Relaxed structures from a DFT study of Sr on Si's site in Si2ON2 (Cmc21)

They can include metastable forms and reference structures, such as a clean host or a free molecule. Learned potentials proposed many of the starting structures, and made any amorphous part.

A periodic cell (N32O16Si31Sr, charge +4, net moment 2 μB), relaxed in HSE06:
80
Lattice="8.8846 -5.5009 0 -8.8846 -5.5009 0 0 -5.5009 -9.712" pbc="T T T"
Si -2.752 -12.942 -9.703
Si 1.555 -10.234 -9.71
O 4.308 -12.765 -9.576
Sr -4.609 -10.396 -9.592
Si 2.95 -7.664 -9.615
O 0.013 -9.754 -9.521
O -4.367 -12.769 -9.404
N -6.764 -11.758 -8.96
N -2.365 -14.403 -8.889
N 1.814 -11.747 -8.949
N 6.763 -11.687 -8.934
N -1.997 -11.604 -8.948
N 2.579 -9.117 -8.913
N -2.544 -8.923 -8.944
N 2.511 -14.377 -8.83
Si -1.613 -11.764 -7.256
Si 1.504 -11.798 -7.255
Si -1.619 -6.279 -7.258
Si 1.541 -6.258 -7.311
Si 2.892 -9.075 -7.245
Si -2.892 -9.001 -7.235
Si 6.022 -9.035 -7.206
O -0.035 -6.602 -7.243
O -4.506 -9.345 -7.145
Si -6.115 -8.975 -7.13
O -0.06 -12.105 -6.999
O 4.461 -9.391 -7.008
N 1.875 -10.264 -6.571
N 2.52 -7.483 -6.622
N -2.549 -13.002 -6.534
N -7.024 -10.26 -6.485
N -1.998 -10.257 -6.517
N 6.954 -10.276 -6.507
N -2.555 -7.497 -6.499
N 2.408 -12.975 -6.37
Si 1.502 -9.947 -4.969
Si 2.861 -7.237 -4.952
Si -1.62 -10.113 -4.851
Si 5.949 -7.337 -4.871
Si -2.921 -7.346 -4.824
Si -1.626 -4.604 -4.829
Si 1.466 -4.591 -4.807
Si -6.049 -7.351 -4.716
O -0.045 -9.797 -4.605
O 4.406 -6.918 -4.632
O -4.489 -7.043 -4.497
O -0.082 -4.242 -4.533
N 2.493 -8.758 -4.276
N -1.996 -11.62 -4.111
N -2.534 -8.866 -4.107
N 6.277 -8.869 -4.123
N -2.01 -6.106 -4.08
N 1.865 -6.116 -4.118
N 2.115 -11.308 -3.995
N -6.485 -8.85 -4.024
N 2.141 -10.791 -2.732
Si 2.801 -9.057 -2.662
Si -2.922 -9.018 -2.465
Si 1.485 -6.36 -2.461
Si 7.225 -6.336 -2.468
Si -2.945 -3.536 -2.469
Si -1.64 -6.27 -2.427
Si 2.829 -3.637 -2.391
O -0.1 -12.229 -2.28
O -4.467 -9.373 -2.159
O 4.33 -9.394 -2.178
O -0.084 -6.553 -2.155
N -1.993 -10.299 -1.688
N 2.269 -7.739 -1.705
N -2.515 -7.548 -1.663
N 6.291 -7.544 -1.686
Si -7.554 -6.433 -1.68
N 1.983 -4.924 -1.646
N -2.097 -4.786 -1.63
N -6.458 -7.696 -1.509
O -7.697 -5.702 -0.21
Si 2.695 -7.444 -0.05
Si 6.84 -4.76 -0.041
Si -1.532 -4.61 -0.009
Si -2.976 -1.953 -0.026

A periodic cell (N32O16Si31Sr, charge -1, net moment 1 μB), relaxed in HSE06:
80
Lattice="8.8846 -5.5009 0 -8.8846 -5.5009 0 0 -5.5009 -9.712" pbc="T T T"
Si -2.928 -12.941 -9.672
Si -1.55 -10.223 -9.672
Si -2.864 -7.508 -9.692
O 4.505 -12.491 -9.616
O -4.462 -12.444 -9.556
Si 7.134 -10.26 -9.476
O 0.024 -9.871 -9.472
N 2.592 -14.362 -8.997
N 1.963 -11.686 -9.012
N 2.556 -8.928 -9
N 1.737 -6.448 -8.995
N -1.908 -11.754 -8.929
N -2.513 -9.013 -8.922
N 6.082 -8.982 -8.923
O -0.369 -15.41 -8.823
N -2.058 -6.302 -8.846
Si -6 -9.069 -7.399
Si -1.531 -11.877 -7.251
Si 1.617 -11.846 -7.319
Si 2.827 -9.039 -7.292
Si 1.502 -6.288 -7.318
Si -2.877 -9.137 -7.234
Si 5.933 -9.092 -7.213
Si -1.594 -6.362 -7.216
O 0.043 -12.191 -7.07
O -4.438 -9.445 -6.992
O 4.371 -9.349 -6.891
O -0.034 -6.645 -6.904
N 2.558 -13.063 -6.562
N -6.925 -10.304 -6.593
N 1.912 -10.309 -6.58
N 2.461 -7.532 -6.559
N -2.449 -13.105 -6.485
N -1.92 -10.371 -6.487
N 6.816 -10.374 -6.467
N -2.469 -7.647 -6.46
Si 1.625 -10.193 -4.875
Si -5.987 -7.452 -4.9
Si 2.914 -7.423 -4.915
Si 1.603 -4.681 -4.928
Si -1.518 -10.197 -4.819
Si -2.845 -7.471 -4.804
Si 6.062 -7.422 -4.813
Si -1.563 -4.697 -4.846
O 0.021 -4.404 -4.659
O 0.049 -9.851 -4.59
O -4.414 -7.161 -4.572
O 4.486 -7.086 -4.641
N 1.948 -11.736 -4.191
N 2.592 -8.938 -4.185
N -6.356 -8.965 -4.146
N 6.468 -8.927 -4.066
N -1.936 -6.203 -4.058
N 1.997 -6.177 -4.146
N -1.921 -11.68 -4.028
N -2.417 -8.958 -4.024
Si 2.955 -9.131 -2.493
Si -7.251 -6.294 -2.478
Si 1.672 -6.304 -2.481
Si 2.914 -3.574 -2.478
Si -2.815 -9.136 -2.362
Si 7.392 -6.351 -2.356
Si -1.538 -6.35 -2.405
Si -2.788 -3.594 -2.406
O 0.065 -12.193 -2.216
O -4.397 -9.423 -2.189
O 4.531 -9.382 -2.206
O 0.068 -6.67 -2.206
N 1.981 -10.307 -1.88
N -6.327 -7.575 -1.751
N 2.554 -7.569 -1.733
N 1.979 -4.804 -1.706
N -2.382 -7.632 -1.599
N 6.501 -7.622 -1.623
N -1.906 -4.864 -1.636
N -1.874 -10.345 -1.541
Sr 0.487 -8.784 -0.791
Si 2.878 -1.899 -0.081
Si 2.968 -7.441 -0.013
Si 1.608 -4.67 -0.027

A periodic cell (N32O16Si31Sr, charge +1, net moment 3 μB), relaxed in HSE06:
80
Lattice="8.8846 -5.5009 0 -8.8846 -5.5009 0 0 -5.5009 -9.712" pbc="T T T"
Si -2.853 -12.979 -9.691
Si 2.981 -12.891 -9.707
Si -1.57 -10.247 -9.697
Si -2.87 -7.574 -9.71
O 4.521 -12.501 -9.587
Si 7.172 -10.408 -9.587
O -4.409 -12.585 -9.475
O -0.008 -9.861 -9.497
O -0.202 -15.684 -8.986
N 2.539 -14.324 -8.988
N -1.85 -11.797 -8.952
N 1.956 -11.652 -9.002
N 2.487 -8.88 -8.98
N 1.845 -6.255 -8.984
N -2.499 -14.512 -8.932
N -2.557 -9.073 -8.936
N -2.023 -6.383 -8.867
Si -6.018 -9.049 -7.372
Si -1.522 -11.896 -7.252
Si 1.63 -11.803 -7.299
Si 2.863 -9.022 -7.296
Si 1.53 -6.274 -7.267
Si -2.902 -9.178 -7.245
Si 6.02 -9.142 -7.232
Si -1.576 -6.439 -7.22
O 0.061 -12.186 -7.075
O 4.432 -9.374 -7.064
O -4.469 -9.464 -7.01
O 0.001 -6.73 -6.988
N -6.971 -10.265 -6.569
N 1.946 -10.274 -6.556
N 2.52 -7.508 -6.55
N -2.419 -13.152 -6.499
N 2.561 -13.028 -6.549
N -1.951 -10.41 -6.5
N -2.475 -7.69 -6.474
N -1.993 -4.921 -6.496
Si 1.597 -10.148 -4.874
Si -5.976 -7.399 -4.882
Si 2.915 -7.379 -4.891
Si 1.589 -4.623 -4.895
Si -1.545 -10.234 -4.834
Si -2.853 -7.504 -4.818
Si 6.057 -7.473 -4.834
Si -1.56 -4.732 -4.846
O 0.018 -9.859 -4.611
O -4.405 -7.131 -4.564
O 4.492 -7.111 -4.627
O 0.005 -4.38 -4.615
N -1.904 -11.741 -4.064
N 1.977 -11.658 -4.133
N 6.394 -8.998 -4.088
N -6.38 -8.893 -4.116
N 2.516 -8.882 -4.131
N -1.916 -6.25 -4.088
N 2.019 -6.12 -4.136
N -2.463 -9.006 -4.047
Si 2.916 -9.018 -2.461
Si -7.3 -6.304 -2.457
Si 1.664 -6.231 -2.482
Si 2.913 -3.52 -2.459
Si -2.825 -9.163 -2.386
Si -1.546 -6.362 -2.437
Si 7.362 -6.418 -2.4
Si -2.853 -3.646 -2.423
O 4.45 -9.404 -2.16
O -8.838 -6.723 -2.196
O 0.07 -6.609 -2.213
O -4.411 -9.376 -2.145
N 1.794 -10.184 -1.873
N -6.308 -7.493 -1.711
N 2.526 -7.5 -1.696
N 1.966 -4.74 -1.696
N -1.912 -10.414 -1.59
N -2.338 -7.673 -1.616
N 6.47 -7.676 -1.648
N -1.974 -4.908 -1.65
Sr 0.357 -8.372 -0.515
Si 1.575 -4.633 -0.025
Si 2.909 -1.901 -0.045

A periodic cell (N32O16Si31Sr, charge +3, net moment 1 μB), relaxed in HSE06:
80
Lattice="8.8846 -5.5009 0 -8.8846 -5.5009 0 0 -5.5009 -9.712" pbc="T T T"
Si 7.386 -10.352 -9.685
O 4.423 -12.458 -9.615
Si 1.478 -10 -9.642
O -0.09 -9.774 -9.642
O -4.38 -12.651 -9.487
O 0.038 -15.665 -9.368
N -2.356 -14.466 -8.969
N -1.868 -11.738 -8.993
N 1.962 -11.54 -8.959
N -2.623 -8.99 -8.968
N 6.848 -11.779 -8.921
N -6.041 -10.232 -8.854
N 2.366 -8.743 -8.902
N -6.505 -11.375 -8.728
Si -1.533 -11.863 -7.287
Si 1.669 -11.825 -7.267
Si -2.854 -9.138 -7.268
Si 6.072 -9.116 -7.309
Si 2.892 -9.033 -7.26
Si -1.596 -6.392 -7.285
O 0.078 -12.225 -7.224
O 4.465 -9.37 -7.188
Si -5.981 -9.285 -7.174
O -0.002 -6.76 -7.161
Si 1.524 -6.322 -7.136
O -4.416 -9.53 -6.961
N 2.534 -13.172 -6.622
N -1.879 -10.36 -6.551
N -2.446 -13.109 -6.54
N 6.946 -10.376 -6.524
N 2.014 -10.325 -6.52
N -2.49 -7.64 -6.518
N 2.516 -7.544 -6.482
N 1.831 -4.824 -6.402
Si -1.525 -10.218 -4.863
Si -6.004 -7.471 -4.887
Si -2.865 -7.499 -4.855
Si 6.021 -7.439 -4.872
Si 1.607 -10.17 -4.845
Si 2.908 -7.403 -4.822
Si -1.634 -4.702 -4.845
Si 1.482 -4.643 -4.758
O 0.037 -9.855 -4.639
O -4.443 -7.188 -4.625
O 4.462 -7.037 -4.606
O -0.076 -4.356 -4.482
N 1.938 -11.729 -4.165
N -1.899 -11.732 -4.127
N -2.462 -8.993 -4.096
N 6.285 -8.977 -4.124
N 2.524 -8.912 -4.089
N -1.967 -6.232 -4.111
N 1.921 -6.171 -4.09
N -6.415 -8.942 -4.034
Si -7.383 -6.39 -2.494
Si 7.331 -6.413 -2.455
Si -1.648 -6.319 -2.454
Si 1.522 -6.328 -2.488
Si -2.949 -3.596 -2.45
Si -2.763 -9.158 -2.421
Si 2.844 -9.076 -2.405
Si 2.982 -3.553 -2.404
O -0.01 -1.361 -2.236
O -4.359 -9.368 -2.132
O 4.379 -9.373 -2.087
O -0.028 -6.502 -2.115
N 1.726 -10.275 -1.964
N -1.895 -10.417 -1.665
N -6.39 -7.558 -1.655
N 6.367 -7.618 -1.693
N -2.081 -4.865 -1.687
N -2.349 -7.658 -1.645
N 2.398 -7.549 -1.644
N 2.249 -4.97 -1.497
Si 3.051 -6.481 -0.489
Sr 0.224 -7.962 -0.025
Si -2.824 -7.494 -0.005
Si -1.677 -4.683 -0.042
Si -2.893 -1.968 -0.035
Si 2.947 -1.862 -0.033

A periodic cell (N32O16Si31Sr, charge +4, net moment 2 μB), relaxed in DD-RSH-CAM:
80
Lattice="8.8846 -5.5009 0 -8.8846 -5.5009 0 0 -5.5009 -9.712" pbc="T T T"
Si -2.775 -12.952 -9.704
Si 1.564 -10.235 -9.708
O 4.33 -12.829 -9.606
Sr -4.617 -10.384 -9.603
Si 2.934 -7.657 -9.621
O -4.385 -12.769 -9.467
O 0.01 -9.84 -9.531
N -6.758 -11.756 -8.956
N -2.422 -14.414 -8.882
N 1.876 -11.728 -8.941
N 6.731 -11.695 -8.923
N -2.027 -11.622 -8.936
N 2.549 -9.093 -8.904
N -2.519 -8.941 -8.93
N 2.518 -14.357 -8.818
Si -1.608 -11.773 -7.254
Si 1.518 -11.781 -7.26
O -0.04 -6.513 -7.267
Si -1.626 -6.277 -7.257
Si 1.538 -6.234 -7.316
O -4.495 -9.29 -7.156
Si 2.873 -9.053 -7.243
Si -2.879 -9.012 -7.227
Si 6.001 -9.032 -7.195
O -0.048 -12.049 -7.056
Si -6.099 -8.958 -7.123
O 4.439 -9.309 -7.01
N 1.9 -10.262 -6.557
N 2.477 -7.476 -6.611
N -2.499 -13.025 -6.512
N -6.983 -10.254 -6.481
N -2.026 -10.285 -6.5
N 6.89 -10.297 -6.496
N -2.507 -7.524 -6.486
N 2.393 -12.969 -6.366
Si 1.505 -9.953 -4.963
Si 2.859 -7.242 -4.953
Si 5.962 -7.358 -4.862
Si -1.622 -10.137 -4.842
Si -2.908 -7.367 -4.823
Si -1.633 -4.629 -4.832
Si 1.475 -4.595 -4.814
Si -6.044 -7.354 -4.721
O 4.413 -6.997 -4.675
O -0.044 -9.872 -4.638
O -0.082 -4.319 -4.591
O -4.481 -7.108 -4.54
N 2.456 -8.744 -4.264
N -2.023 -11.628 -4.086
N -2.505 -8.876 -4.091
N 6.314 -8.879 -4.107
N -2.035 -6.114 -4.066
N 1.912 -6.097 -4.105
N 2.152 -11.294 -3.986
N -6.526 -8.83 -4.017
N 2.169 -10.787 -2.734
Si 2.814 -9.042 -2.665
Si -2.935 -9.011 -2.462
Si 1.5 -6.345 -2.46
Si -2.931 -3.547 -2.463
Si -1.63 -6.28 -2.424
Si 7.21 -6.33 -2.447
Si 2.807 -3.612 -2.392
O -0.107 -12.117 -2.248
O 4.342 -9.362 -2.2
O -4.49 -9.284 -2.198
O -0.069 -6.514 -2.199
N -2.084 -10.32 -1.665
N 2.278 -7.726 -1.701
N 6.331 -7.571 -1.67
Si -7.549 -6.399 -1.678
N -2.476 -7.565 -1.649
N 1.997 -4.914 -1.639
N -2.11 -4.809 -1.617
N -6.502 -7.692 -1.501
O -7.639 -5.691 -0.205
Si 2.72 -7.438 -0.049
Si 6.763 -4.773 -0.026
Si -1.534 -4.642 -0.001
Si -2.959 -1.983 -0.02

A periodic cell (N32O16Si31Sr), relaxed in DD-RSH-CAM:
80
Lattice="8.8846 -5.5009 0 -8.8846 -5.5009 0 0 -5.5009 -9.712" pbc="T T T"
O -4.353 -12.944 -9.583
Si 2.868 -12.851 -9.589
Si 1.53 -10.178 -9.642
O -0.068 -9.896 -9.559
Si 2.851 -7.54 -9.6
O 4.472 -12.435 -9.544
Sr -4.695 -10.45 -9.546
N 7.116 -11.684 -9.069
N -2.139 -14.491 -9.009
N -2.069 -11.661 -8.979
N -2.559 -8.904 -8.984
N 2.638 -14.272 -8.824
N -6.571 -11.74 -8.789
N 1.935 -11.623 -8.846
N 2.407 -8.985 -8.841
Si 6.093 -9.123 -7.377
Si -1.464 -6.303 -7.351
Si -1.611 -11.818 -7.307
Si -2.874 -9.015 -7.272
Si 1.701 -6.286 -7.274
Si 1.554 -11.791 -7.194
O 4.494 -9.352 -7.219
Si 2.88 -9.079 -7.195
Si -6.059 -8.979 -7.213
O -0.042 -12.039 -7.074
O 0.092 -6.547 -7.113
O -4.434 -9.316 -7.009
N -2.503 -13.105 -6.58
N -2.011 -10.319 -6.569
N 6.942 -10.347 -6.551
N -2.427 -7.527 -6.565
N 2.384 -13.034 -6.373
N -6.873 -10.292 -6.435
N 2.012 -10.329 -6.382
N 2.447 -7.611 -6.401
Si -1.64 -10.219 -4.898
Si 5.916 -7.489 -4.92
Si -2.894 -7.421 -4.899
Si -1.61 -4.69 -4.871
Si 2.774 -7.426 -4.753
Si 1.543 -4.638 -4.809
Si 1.518 -10.174 -4.745
O -0.076 -9.992 -4.651
Si -6.064 -7.379 -4.737
O 4.369 -7.22 -4.593
O -4.462 -7.139 -4.643
O -0.052 -4.372 -4.621
N -2.067 -11.732 -4.183
N -2.525 -8.943 -4.163
N 6.263 -8.993 -4.12
N -2.001 -6.186 -4.112
N -6.489 -8.875 -4
N 1.938 -6.122 -4.011
N 1.966 -11.622 -3.905
N 2.278 -8.869 -3.942
Si -2.897 -9.1 -2.497
Si 7.186 -6.417 -2.53
Si -1.635 -6.303 -2.452
Si -3.106 -3.597 -2.462
Si 1.529 -6.233 -2.354
Si 2.828 -3.52 -2.36
Si 2.5 -9.011 -2.256
O 8.721 -6.825 -2.256
Si -7.512 -6.357 -2.293
O -4.47 -9.286 -2.23
O -0.065 -6.406 -2.175
O 4.158 -9.41 -2.102
N -2.017 -10.396 -1.793
N -2.403 -7.639 -1.718
N 6.243 -7.611 -1.732
N -2.215 -4.855 -1.653
N 1.334 -10.238 -1.619
N -6.476 -7.538 -1.559
N 1.972 -4.776 -1.579
N 2.343 -7.494 -1.54
O 0.365 -9.95 -0.572
Si -1.279 -10.231 -0.254
Si -2.745 -7.567 -0.051
Si -1.623 -4.66 -0.038
Si -2.877 -1.838 -0.046

A periodic cell (N32O16Si31Sr, charge -1, net moment 1 μB), relaxed in DD-RSH-CAM:
80
Lattice="8.8846 -5.5009 0 -8.8846 -5.5009 0 0 -5.5009 -9.712" pbc="T T T"
Si -2.926 -12.936 -9.672
O 4.499 -12.62 -9.672
Si -1.544 -10.229 -9.669
Si -2.851 -7.518 -9.689
O -4.468 -12.5 -9.593
Si 7.093 -10.257 -9.484
O 0.033 -9.947 -9.494
N 2.525 -14.353 -8.967
N 2.016 -11.679 -8.99
N 2.525 -8.935 -8.985
N 1.799 -6.43 -8.96
O -0.389 -15.451 -8.903
N -1.946 -11.737 -8.914
N -2.463 -9 -8.905
N 6.102 -8.958 -8.906
N 6.747 -11.776 -8.826
Si -6.012 -9.059 -7.388
Si 1.622 -11.843 -7.316
Si 2.825 -9.038 -7.285
Si 1.506 -6.287 -7.295
Si -1.536 -11.861 -7.248
Si -2.87 -9.119 -7.231
Si 5.934 -9.073 -7.204
Si -1.606 -6.344 -7.221
O 0.039 -12.123 -7.106
O -4.435 -9.381 -7.041
O -0.043 -6.6 -6.962
O 4.373 -9.29 -6.915
N -6.894 -10.317 -6.569
N 1.945 -10.321 -6.564
N -2.422 -13.102 -6.472
N 2.519 -13.074 -6.539
N -1.949 -10.369 -6.471
N 6.806 -10.363 -6.46
N 2.429 -7.547 -6.536
N -2.441 -7.64 -6.449
Si 1.631 -10.201 -4.873
Si -5.993 -7.461 -4.892
Si 2.91 -7.432 -4.905
Si 1.609 -4.697 -4.914
Si -1.521 -10.201 -4.813
Si -2.844 -7.475 -4.803
Si 6.067 -7.429 -4.809
Si -1.558 -4.705 -4.844
O 4.489 -7.142 -4.669
O 0.025 -4.47 -4.676
O 0.05 -9.904 -4.613
O -4.415 -7.221 -4.598
N 1.975 -11.732 -4.177
N 2.576 -8.935 -4.174
N -6.39 -8.96 -4.13
N 6.512 -8.919 -4.059
N 2.02 -6.179 -4.124
N -1.945 -11.674 -4.018
N -2.396 -8.951 -4.014
N -1.961 -6.197 -4.048
Si 2.987 -9.116 -2.498
Si -7.226 -6.273 -2.473
Si 1.659 -6.316 -2.469
Si 2.887 -3.574 -2.47
Si -2.838 -9.117 -2.366
Si -1.538 -6.35 -2.402
Si 7.384 -6.326 -2.353
Si -2.749 -3.578 -2.405
O 0.07 -12.023 -2.224
O -4.418 -9.35 -2.219
O 4.566 -9.278 -2.245
O 0.059 -6.664 -2.215
N 2.101 -10.329 -1.873
N -6.39 -7.595 -1.727
N 2.52 -7.583 -1.722
N 1.993 -4.823 -1.695
N -2.374 -7.631 -1.593
N 6.574 -7.63 -1.601
N -1.916 -4.87 -1.628
N -1.946 -10.345 -1.539
Sr 0.486 -8.88 -0.88
Si 2.876 -1.925 -0.072
Si 2.945 -7.468 -0.01
Si 1.617 -4.693 -0.019

A periodic cell (N32O16Si31Sr, charge -2), relaxed in DD-RSH-CAM:
80
Lattice="8.8846 -5.5009 0 -8.8846 -5.5009 0 0 -5.5009 -9.712" pbc="T T T"
Si -3.081 -12.874 -9.683
Si -1.568 -10.21 -9.666
Si -2.809 -7.439 -9.709
O -4.614 -12.456 -9.604
Si 6.979 -10.095 -9.474
O 0.023 -10.009 -9.484
N 2.032 -11.745 -8.988
N 2.531 -9.011 -8.994
N 1.706 -6.361 -9
N -2.052 -11.694 -8.915
N -6.066 -8.871 -8.927
N -2.447 -8.932 -8.903
N 5.881 -8.903 -8.915
N 6.764 -11.676 -8.84
O -0.633 -15.105 -8.73
Si 1.503 -6.321 -7.381
Si 1.616 -11.9 -7.329
Si -1.549 -11.845 -7.276
Si -5.916 -9.118 -7.332
Si 2.802 -9.076 -7.302
O 0.023 -12.15 -7.151
Si -2.825 -9.081 -7.22
Si 5.876 -9.028 -7.201
Si -1.614 -6.27 -7.222
O -4.36 -9.405 -6.903
O -0.062 -6.515 -6.943
O 4.338 -9.29 -6.841
N -6.853 -10.37 -6.57
N 1.94 -10.376 -6.579
N 2.386 -7.587 -6.559
N -2.45 -13.058 -6.477
N 2.506 -13.136 -6.545
N -1.886 -10.333 -6.484
N -2.443 -7.586 -6.458
N 6.755 -10.317 -6.449
Si 1.641 -10.241 -4.895
Si -6.017 -7.532 -4.903
Si 2.901 -7.462 -4.941
Si 1.603 -4.766 -4.925
Si -1.495 -10.159 -4.817
Si -2.864 -7.443 -4.812
Si 6.072 -7.382 -4.808
Si -1.57 -4.681 -4.85
O 4.482 -7.125 -4.689
O 0.021 -4.502 -4.706
O 0.078 -9.88 -4.617
O -4.447 -7.245 -4.612
N 1.909 -11.812 -4.238
N 2.607 -8.98 -4.212
N -6.404 -9.027 -4.129
N 6.578 -8.855 -4.064
N 1.984 -6.253 -4.119
N -1.921 -11.628 -4.007
N -2.389 -8.913 -4.023
N -2.021 -6.153 -4.044
Si 3.079 -9.126 -2.556
Si 1.576 -6.429 -2.46
Si -7.118 -6.341 -2.528
Si 2.849 -3.664 -2.459
Si -2.874 -9.066 -2.375
Si -1.598 -6.335 -2.393
Si -2.658 -3.482 -2.406
O -4.443 -9.394 -2.256
O 4.653 -8.985 -2.3
Si 7.438 -6.212 -2.335
O 0.152 -11.728 -2.182
O -0.023 -6.673 -2.241
N -6.316 -5.045 -1.993
N -6.51 -7.721 -1.714
N 2.411 -7.717 -1.698
N 1.98 -4.936 -1.691
N -2.528 -7.557 -1.609
N 6.745 -7.571 -1.578
N -1.937 -4.828 -1.627
N -1.981 -10.27 -1.517
Sr 1.008 -9.749 -0.452
O 4.537 -7.032 -0.123
Si 2.992 -7.481 -0.045
Si 1.618 -4.757 -0.014
Si 2.71 -1.919 -0.028

A periodic cell (N32O16Si31Sr, charge -1, net moment 1 μB), relaxed in DD-RSH-CAM:
80
Lattice="8.8846 -5.5009 0 -8.8846 -5.5009 0 0 -5.5009 -9.712" pbc="T T T"
Si -2.916 -12.957 -9.676
O 4.51 -12.565 -9.659
Si -1.554 -10.236 -9.674
Si -2.855 -7.525 -9.691
O -4.454 -12.52 -9.582
Si 7.123 -10.283 -9.491
O 0.021 -9.932 -9.506
N 2.559 -14.333 -8.97
N 2.001 -11.668 -8.997
N 2.521 -8.921 -8.985
N 1.807 -6.419 -8.962
O -0.364 -15.494 -8.886
N -1.934 -11.754 -8.923
N -2.484 -9.015 -8.912
N 6.129 -8.98 -8.917
N 6.78 -11.802 -8.832
Si -6.004 -9.047 -7.385
Si -1.533 -11.869 -7.252
Si 1.625 -11.829 -7.314
Si 2.829 -9.025 -7.286
Si 1.515 -6.274 -7.3
Si -2.873 -9.127 -7.232
Si 5.946 -9.087 -7.216
Si -1.591 -6.356 -7.22
O 0.045 -12.122 -7.104
O -4.437 -9.376 -7.016
O -0.028 -6.599 -6.952
O 4.381 -9.288 -6.939
N -6.899 -10.3 -6.571
N 1.95 -10.308 -6.563
N -2.414 -13.116 -6.478
N 2.524 -13.061 -6.54
N -1.954 -10.382 -6.479
N 6.805 -10.378 -6.462
N -2.429 -7.653 -6.451
N 2.434 -7.535 -6.537
Si 1.631 -10.192 -4.869
Si -5.986 -7.449 -4.892
Si 2.91 -7.422 -4.906
Si 1.605 -4.677 -4.914
Si -1.523 -10.215 -4.82
Si -2.836 -7.487 -4.806
Si 6.062 -7.439 -4.817
Si -1.563 -4.71 -4.845
O 4.488 -7.141 -4.675
O 0.019 -4.456 -4.678
O 0.046 -9.918 -4.63
O -4.405 -7.221 -4.605
N 1.996 -11.715 -4.169
N 2.559 -8.917 -4.17
N -6.39 -8.945 -4.126
N 6.484 -8.935 -4.061
N -1.952 -6.208 -4.053
N 2.024 -6.161 -4.129
N -1.947 -11.688 -4.025
N -2.395 -8.965 -4.019
Si 2.946 -9.107 -2.489
Si -7.246 -6.263 -2.47
Si 1.67 -6.291 -2.472
Si 2.898 -3.553 -2.468
Si -2.824 -9.132 -2.367
Si -1.538 -6.351 -2.405
Si 7.386 -6.351 -2.363
Si -2.79 -3.593 -2.407
O 0.066 -12.12 -2.253
O -4.409 -9.352 -2.213
O 4.525 -9.316 -2.237
O 0.067 -6.63 -2.215
N 1.984 -10.281 -1.883
N -6.36 -7.564 -1.728
N 2.528 -7.56 -1.716
N 1.994 -4.799 -1.693
N -2.358 -7.644 -1.596
N 6.542 -7.641 -1.611
N -1.941 -4.879 -1.63
N -1.931 -10.366 -1.542
Sr 0.472 -8.772 -0.772
Si 2.882 -1.915 -0.069
Si 2.966 -7.44 -0.007
Si 1.608 -4.673 -0.02

A periodic cell (N32O16Si31Sr, charge +1, net moment 3 μB), relaxed in DD-RSH-CAM:
80
Lattice="8.8846 -5.5009 0 -8.8846 -5.5009 0 0 -5.5009 -9.712" pbc="T T T"
Si -2.865 -12.964 -9.695
Si 2.987 -12.911 -9.69
Si -1.561 -10.25 -9.697
Si -2.854 -7.579 -9.707
O 4.529 -12.567 -9.617
Si 7.056 -10.383 -9.595
O -4.414 -12.623 -9.52
O 0.005 -9.933 -9.53
N 2.519 -14.319 -8.972
N 1.982 -11.661 -8.995
N 2.478 -8.907 -8.969
N 1.891 -6.286 -8.965
O -0.33 -15.614 -8.943
N -2.525 -14.485 -8.914
N -1.882 -11.782 -8.943
N -2.501 -9.053 -8.922
N -2.049 -6.358 -8.865
Si -6.012 -9.04 -7.372
Si -1.526 -11.879 -7.251
Si 1.633 -11.818 -7.299
Si 2.856 -9.035 -7.289
Si 1.562 -6.285 -7.276
Si -2.885 -9.154 -7.243
Si 6.006 -9.118 -7.213
Si -1.567 -6.412 -7.223
O 0.055 -12.135 -7.116
O 4.427 -9.327 -7.069
O -4.451 -9.384 -7.039
O 0.009 -6.65 -7.031
N -6.913 -10.288 -6.561
N -2.402 -13.14 -6.486
N 2.522 -13.05 -6.523
N -1.967 -10.403 -6.491
N 6.872 -10.408 -6.49
N 1.976 -10.305 -6.545
N -2.433 -7.678 -6.469
N 2.484 -7.542 -6.526
Si 1.605 -10.173 -4.873
Si -5.98 -7.418 -4.872
Si 2.904 -7.407 -4.882
Si 1.605 -4.648 -4.9
Si -1.543 -10.236 -4.834
Si -2.843 -7.498 -4.824
Si 6.054 -7.475 -4.828
Si -1.552 -4.731 -4.849
O 0.019 -4.443 -4.659
O 0.025 -9.933 -4.635
O -4.403 -7.193 -4.602
O 4.484 -7.186 -4.65
N -1.946 -11.723 -4.053
N 2.002 -11.666 -4.114
N 6.439 -8.983 -4.078
N -6.4 -8.905 -4.106
N 2.488 -8.896 -4.114
N -1.936 -6.235 -4.078
N 2.04 -6.131 -4.123
N -2.423 -8.987 -4.043
Si 2.93 -9.012 -2.462
Si 1.672 -6.241 -2.477
Si 2.903 -3.522 -2.455
Si -2.833 -9.135 -2.397
Si -1.541 -6.35 -2.437
Si 7.347 -6.403 -2.4
Si -7.297 -6.314 -2.45
Si -2.835 -3.634 -2.423
O 0.034 -12.138 -2.222
O 4.467 -9.356 -2.194
O -4.411 -9.314 -2.187
O 0.071 -6.583 -2.224
N 1.833 -10.198 -1.87
N -6.351 -7.52 -1.688
N 2.51 -7.517 -1.679
N 1.999 -4.764 -1.685
N -1.964 -10.408 -1.585
N -2.318 -7.667 -1.609
N 6.501 -7.678 -1.636
N -1.983 -4.907 -1.643
Sr 0.367 -8.369 -0.529
Si 1.59 -4.656 -0.021
Si 2.901 -1.925 -0.025
